Relaxed structures: Ba6Ga2O

In Ba6Ga2O, one Ba atom in 24 (site 1 of 3) was replaced by Cs or La. All runs used one cell of 36 atoms, in which the atoms and the lattice relaxed.

Ba6Ga2O (P21/c), relaxed in r2SCAN:
{"group": "P2_1/c", "cell": {"a": 7.764, "b": 8.216, "c": 13.471, "beta": 124.31}, "sites": [["Ba", "4e", 0.1252, 0.0222, 0.2328], ["Ba", "4e", 0.2302, 0.7064, 0.054], ["Ba", "4e", 0.3466, 0.1772, 0.0572], ["Ga", "4e", 0.2761, 0.08, 0.7485], ["O", "2a", 0, 0, 0]]}

Ba6Ga2O (P21/c), relaxed in PBEsol:
{"group": "P2_1/c", "cell": {"a": 7.586, "b": 8.009, "c": 13.24, "beta": 124.43}, "sites": [["Ba", "4e", 0.13, 0.0195, 0.2348], ["Ba", "4e", 0.2307, 0.708, 0.0513], ["Ba", "4e", 0.3462, 0.1824, 0.0551], ["Ga", "4e", 0.2774, 0.0781, 0.7482], ["O", "2a", 0, 0, 0]]}

Cs substituting for Ba (site 1 of 3) in Ba6Ga2O (P21/c), 1 in 24, relaxed in r2SCAN:
36
Lattice="7.8316 8.393 0.0375 -7.7596 8.3245 -0.0302 -7.6868 -0.0288 11.03" pbc="T T T"
O 0.065 16.641 0.031
Ba -5.476 6.881 0.605
Ba 2.275 7.024 0.649
Ba 1.374 10.893 0.597
Ba 1.249 2.387 0.652
Ba -8.562 8.042 2.598
Ba -0.791 8.212 2.586
Ga 0.358 4.956 2.693
Ba -2.904 3.983 2.818
Ga -4.081 9.048 2.771
Ga 3.778 9.108 2.813
Ga 0.277 13.233 2.768
Ba -2.998 12.321 2.973
Ba -5.086 6.559 4.918
Ba 2.647 6.701 4.94
Ba -6.068 11.108 4.882
Ba 1.825 11.17 4.9
O -3.703 4.186 5.256
O -3.788 12.536 5.504
Ba -10.259 10.082 6.044
Ba -9.34 5.562 6.126
Ba -2.468 10.033 6.114
Ba -1.609 5.581 6.204
Ba -4.534 12.732 8.089
Ga -11.358 7.647 8.186
Ga -8.182 3.307 8.345
Ga -3.57 7.693 8.273
Ga -7.802 11.833 8.324
Cs -4.672 4.177 8.365
Ba -6.834 8.615 8.426
Ba 0.92 8.505 8.493
Ba -8.998 5.892 10.388
Ba -9.9 9.744 10.375
Ba -2.185 9.736 10.479
Ba -8.962 14.24 10.458
O -7.669 8.39 11.031

Cs substituting for Ba (site 1 of 3) in Ba6Ga2O (P21/c), 1 in 24, relaxed in PBEsol:
36
Lattice="7.6276 8.1125 0.0016 -7.5777 8.065 0.0149 -7.5534 -0.0122 10.9312" pbc="T T T"
O 0.014 8.133 0.019
O 0.032 16.12 0.034
Ba 1.265 2.312 0.591
Ba -5.356 6.606 0.611
Ba 2.217 6.717 0.628
Ba 1.354 10.51 0.58
Ba -8.367 7.843 2.618
Ba -0.766 7.959 2.58
Ga 0.326 4.747 2.685
Ga -4.002 8.744 2.745
Ga 0.255 12.788 2.736
Ba -2.89 3.863 2.793
Ga 3.622 8.757 2.792
Ba -2.986 11.993 2.922
Ba -5.026 6.359 4.896
Ba 2.494 6.446 4.933
Ba -5.958 10.668 4.872
Ba 1.721 10.758 4.874
O -3.648 4.056 5.219
O -3.733 12.136 5.461
Ba -10.018 9.778 6.028
Ba -2.38 9.764 5.971
Ba -9.135 5.479 6.082
Ba -1.579 5.461 6.096
Ba -4.45 12.265 8.036
Ga -11.121 7.413 8.171
Ga -3.485 7.522 8.155
Ga -8.017 3.26 8.264
Cs -4.594 4.089 8.276
Ga -7.685 11.475 8.266
Ba 0.817 8.222 8.377
Ba -6.725 8.3 8.364
Ba -9.736 9.504 10.327
Ba -8.882 5.727 10.358
Ba -2.2 9.498 10.387
Ba -8.862 13.803 10.388

La substituting for Ba (site 1 of 3) in Ba6Ga2O (P21/c), 1 in 24, relaxed in r2SCAN:
36
Lattice="7.711 8.1143 0.0528 -7.7888 8.1879 -0.0718 -7.5997 0.0235 11.0179" pbc="T T T"
O -0.026 8.127 -0.005
Ba 1.46 2.405 0.52
Ba 2.237 6.643 0.599
Ba -5.554 6.707 0.572
Ba 1.347 10.515 0.604
Ba -8.605 8.088 2.481
Ba -0.809 7.946 2.578
Ga 0.178 4.645 2.717
Ga -4.066 8.793 2.735
Ga 3.63 8.784 2.79
Ga 0.182 12.869 2.762
Ba -3.054 12.051 2.904
Ba -3.058 3.909 2.964
Ba -6.136 10.78 4.816
Ba 2.534 6.422 4.925
Ba -5.317 6.554 4.905
Ba 1.565 10.735 4.957
O -3.861 12.209 5.491
O -3.927 4.101 5.817
Ba -9.322 5.538 6.101
Ba -1.515 5.572 6.128
Ba -10.249 9.844 6.146
Ba -2.504 9.803 6.068
La -4.549 4.417 7.98
Ba -4.719 12.388 8.055
Ga -7.549 3.602 8.229
Ga -7.945 11.616 8.228
Ga -3.638 7.448 8.258
Ga -11.314 7.473 8.256
Ba -6.875 8.297 8.437
Ba 0.971 8.387 8.45
Ba -8.995 5.752 10.446
Ba -9.905 9.649 10.379
Ba -2.101 9.627 10.36
Ba -9.062 13.947 10.366
O -7.604 0.069 10.97

La substituting for Ba (site 1 of 3) in Ba6Ga2O (P21/c), 1 in 24, relaxed in PBEsol:
36
Lattice="7.5363 7.9534 0.0273 -7.6005 8.0145 -0.0524 -7.4521 0.013 10.8297" pbc="T T T"
Ba 1.438 2.347 0.49
Ba -5.396 6.538 0.553
Ba 2.209 6.476 0.558
Ba 1.33 10.289 0.553
Ba -0.785 7.793 2.538
Ba -8.382 7.92 2.474
Ga 0.191 4.554 2.655
Ga -3.997 8.618 2.689
Ga 3.53 8.605 2.72
Ga 0.206 12.608 2.701
Ba -2.99 11.807 2.836
Ba -3.008 3.835 2.905
Ba 2.457 6.283 4.84
Ba -6.017 10.535 4.767
Ba -5.197 6.408 4.852
Ba 1.507 10.483 4.866
O -3.779 11.96 5.394
O -3.848 4.004 5.711
Ba -9.103 5.45 5.985
Ba -1.478 5.475 6.001
Ba -10.002 9.636 6.015
Ba -2.44 9.616 5.963
La -4.439 4.284 7.864
Ba -4.608 12.123 7.935
Ga -7.437 3.516 8.102
Ga -11.061 7.323 8.112
Ga -3.542 7.282 8.111
Ga -7.795 11.366 8.093
Ba -6.739 8.1 8.267
Ba 0.906 8.195 8.27
Ba -9.713 9.473 10.208
Ba -2.094 9.457 10.191
Ba -8.876 13.66 10.218
Ba -8.835 5.637 10.284
O -7.451 0.054 10.791
O -7.476 7.973 10.812
